Relaxed structures: MoWTe4

In MoWTe4, one Mo atom in 4 was replaced by In or Sb. All runs used one cell of 24 atoms, in which the atoms and the lattice relaxed.

MoWTe4 (C2/m), relaxed in rVV10:
{"group": "C2/m", "cell": {"a": 29.142, "b": 3.599, "c": 6.234, "beta": 102.34}, "sites": [["Mo", "4i", 0.125, 0.5, 0.9573], ["Te", "4i", 0.0608, 0, 0.7277], ["Te", "4i", 0.0609, 0.5, 0.2272], ["Te", "4i", 0.1891, 0.5, 0.3552], ["Te", "4i", 0.1892, 0, 0.8561], ["W", "4i", 0.125, 0, 0.4592]]}

In substituting for Mo in MoWTe4 (C2/m), 1 in 4, relaxed in rVV10:
24
Lattice="7.2297 -0.0218 0.0085 3.6335 -6.2731 -0.0083 1.7946 -3.1701 -14.6569" pbc="T T T"
Te 9.326 -5.481 -13.357
Te 5.189 -5.28 -12.963
Te 10.728 -8.474 -12.732
Te 7.206 -8.38 -12.66
W 5.321 -7.198 -10.989
W 9.12 -6.97 -10.987
Mo 3.271 -4.487 -10.998
In 7.469 -4.527 -11.016
Te 3.582 -2.091 -9.319
Te 5.33 -5.071 -9.15
Te 10.808 -8.228 -9.097
Te 9.319 -5.431 -8.634
Te 9.059 -7.351 -5.469
Te 5.451 -7.319 -5.505
Te 3.636 -4.167 -5.49
Te 7.249 -4.192 -5.492
Mo 5.431 -5.227 -3.681
Mo 9.061 -5.243 -3.672
W 3.611 -2.108 -3.65
W 7.247 -2.119 -3.653
Te 7.242 -4.223 -1.855
Te 1.815 -1.028 -1.851
Te 3.628 -4.197 -1.831
Te 5.428 -1.061 -1.839

Sb substituting for Mo in MoWTe4 (C2/m), 1 in 4, relaxed in rVV10:
24
Lattice="7.1655 -0.081 -0.001 3.6524 -6.4222 0.0048 1.83 -3.1956 -14.6424" pbc="T T T"
Te 9.287 -5.628 -13.35
Te 5.246 -5.249 -12.935
Te 10.794 -8.502 -12.781
Te 7.171 -8.59 -12.614
W 5.312 -7.22 -10.98
W 9.126 -7.196 -10.981
Sb 7.519 -4.756 -10.982
Mo 3.3 -4.625 -10.982
Te 3.519 -2.166 -9.349
Te 7.141 -2.078 -9.185
Te 5.244 -5.248 -9.027
Te 9.287 -5.625 -8.615
Te 9.059 -7.551 -5.451
Te 5.478 -7.489 -5.479
Te 3.652 -4.253 -5.467
Te 7.235 -4.314 -5.478
Mo 5.435 -5.362 -3.67
Mo 9.033 -5.408 -3.665
W 7.21 -2.212 -3.65
W 3.608 -2.165 -3.643
Te 7.231 -4.338 -1.855
Te 1.827 -1.035 -1.852
Te 3.649 -4.277 -1.827
Te 5.411 -1.099 -1.845
